Relaxed structures: RuIr

One point defect at a time was put into RuIr: Ir-on-Ru antisite (site 4 of 5); Ir vacancy (site 4 of 5). The perfect cell has 30 atoms. Its lattice was held, and the atoms relaxed.

RuIr (Cm), relaxed in r2SCAN:
{"group": "Cm", "cell": {"a": 16.574, "b": 2.719, "c": 6.4, "beta": 106.11}, "sites": [["Ir", "2a", 0.1829, 0, 0.884], ["Ir", "2a", 0.2821, 0.5, 0.6792], ["Ir", "2a", 0.3828, 0, 0.4827], ["Ir", "2a", 0.4177, 0, 0.918], ["Ir", "2a", 0.4845, 0.5, 0.286], ["Ru", "2a", 0.018, 0, 0.7191], ["Ru", "2a", 0.084, 0.5, 0.0851], ["Ru", "2a", 0.1163, 0.5, 0.5164], ["Ru", "2a", 0.2157, 0, 0.3123], ["Ru", "2a", 0.316, 0.5, 0.1171]]}

RuIr (Cm), relaxed in PBEsol:
{"group": "Cm", "cell": {"a": 16.509, "b": 2.708, "c": 6.375, "beta": 106.09}, "sites": [["Ir", "2a", 0.1828, 0, 0.8841], ["Ir", "2a", 0.2821, 0.5, 0.6795], ["Ir", "2a", 0.3828, 0, 0.4825], ["Ir", "2a", 0.4177, 0, 0.9179], ["Ir", "2a", 0.4845, 0.5, 0.286], ["Ru", "2a", 0.0179, 0, 0.719], ["Ru", "2a", 0.084, 0.5, 0.085], ["Ru", "2a", 0.1164, 0.5, 0.5163], ["Ru", "2a", 0.2157, 0, 0.3127], ["Ru", "2a", 0.316, 0.5, 0.117]]}

A neutral Ir-on-Ru antisite (site 4 of 5) in RuIr (Cm), 30-atom cell, relaxed in r2SCAN:
30
Lattice="-1.7926 0 6.1439 0 8.1555 0 -8.2872 -4.0778 -0.022" pbc="T T T"
Ir -7.068 -2.715 0.483
Ir -7.068 0 0.481
Ir -7.068 2.715 0.483
Ir -3.236 0 0.713
Ir -3.239 2.721 0.706
Ir -3.239 5.434 0.706
Ru -0.802 0 1.725
Ru -0.804 2.718 1.727
Ru -0.804 5.438 1.727
Ir -5.253 -1.363 1.951
Ir -5.253 1.363 1.951
Ir -5.251 4.078 1.955
Ru -2.793 1.362 2.964
Ru -2.795 4.078 2.969
Ru -2.793 6.793 2.964
Ir -7.273 -2.721 3.159
Ir -7.28 0 3.155
Ir -7.273 2.721 3.159
Ir -4.807 0 4.217
Ru -4.807 2.733 4.217
Ru -4.807 5.423 4.217
Ir -9.31 -1.36 4.364
Ir -9.31 1.36 4.364
Ir -9.308 4.078 4.365
Ru -6.825 -1.364 5.412
Ru -6.825 1.364 5.412
Ru -6.822 4.078 5.41
Ru -3.026 1.364 5.626
Ru -3.03 4.078 5.62
Ru -3.026 6.791 5.626

A neutral Ir-on-Ru antisite (site 4 of 5) in RuIr (Cm), 30-atom cell, relaxed in PBEsol:
30
Lattice="-1.7845 0 6.1201 0 8.1243 0 -8.2546 -4.0622 -0.0233" pbc="T T T"
Ir -7.04 -2.705 0.481
Ir -7.041 0 0.479
Ir -7.04 2.705 0.481
Ir -3.222 0 0.709
Ir -3.225 2.711 0.702
Ir -3.225 5.413 0.702
Ru -0.797 0 1.719
Ru -0.799 2.708 1.721
Ru -0.799 5.417 1.721
Ir -5.232 -1.358 1.941
Ir -5.232 1.358 1.941
Ir -5.229 4.062 1.946
Ru -2.782 1.357 2.953
Ru -2.785 4.062 2.957
Ru -2.782 6.767 2.953
Ir -7.245 -2.711 3.147
Ir -7.252 0 3.143
Ir -7.245 2.711 3.147
Ir -4.787 0 4.198
Ru -4.788 2.721 4.197
Ru -4.788 5.404 4.197
Ir -9.274 -1.354 4.346
Ir -9.274 1.354 4.346
Ir -9.272 4.062 4.347
Ru -6.798 -1.359 5.39
Ru -6.798 1.359 5.39
Ru -6.794 4.062 5.388
Ru -3.013 1.359 5.605
Ru -3.018 4.062 5.598
Ru -3.013 6.765 5.605

A neutral Ir vacancy (site 4 of 5) in RuIr (Cm), 30-atom cell, relaxed in r2SCAN:
29
Lattice="-1.7926 0 6.1439 0 8.1555 0 -8.2872 -4.0778 -0.022" pbc="T T T"
Ir -7.059 -2.727 0.492
Ir -7.052 0 0.509
Ir -7.059 2.727 0.492
Ir -3.244 2.702 0.708
Ir -3.244 5.453 0.708
Ru -0.871 0 1.701
Ru -0.815 2.708 1.72
Ru -0.815 5.448 1.72
Ir -5.229 -1.335 1.949
Ir -5.229 1.335 1.949
Ir -5.25 4.078 1.962
Ru -2.785 1.317 2.929
Ru -2.785 6.839 2.929
Ru -2.795 4.078 2.969
Ir -7.276 -2.712 3.162
Ir -7.275 0 3.185
Ir -7.276 2.712 3.162
Ru -4.834 0 4.233
Ru -4.801 2.714 4.229
Ru -4.801 5.442 4.229
Ir -9.304 4.078 4.338
Ir -9.319 -1.373 4.375
Ir -9.319 1.373 4.375
Ru -6.791 -1.326 5.411
Ru -6.791 1.326 5.411
Ru -6.816 4.078 5.414
Ru -3.045 1.35 5.618
Ru -3.032 4.078 5.629
Ru -3.045 6.805 5.618

A neutral Ir vacancy (site 4 of 5) in RuIr (Cm), 30-atom cell, relaxed in PBEsol:
29
Lattice="-1.7845 0 6.1201 0 8.1243 0 -8.2546 -4.0622 -0.0233" pbc="T T T"
Ir -7.033 -2.715 0.489
Ir -7.024 0 0.504
Ir -7.033 2.715 0.489
Ir -3.229 2.692 0.703
Ir -3.229 5.432 0.703
Ru -0.861 0 1.697
Ru -0.81 2.697 1.715
Ru -0.81 5.427 1.715
Ir -5.208 -1.331 1.939
Ir -5.208 1.331 1.939
Ir -5.229 4.062 1.951
Ru -2.776 1.315 2.92
Ru -2.776 6.81 2.92
Ru -2.783 4.062 2.957
Ir -7.247 -2.702 3.149
Ir -7.247 2.702 3.149
Ir -7.245 0 3.172
Ru -4.812 0 4.213
Ru -4.782 2.702 4.209
Ru -4.782 5.422 4.209
Ir -9.27 4.062 4.321
Ir -9.282 -1.367 4.357
Ir -9.282 1.367 4.357
Ru -6.765 -1.323 5.391
Ru -6.765 1.323 5.391
Ru -6.788 4.062 5.391
Ru -3.032 1.346 5.597
Ru -3.02 4.062 5.607
Ru -3.032 6.778 5.597
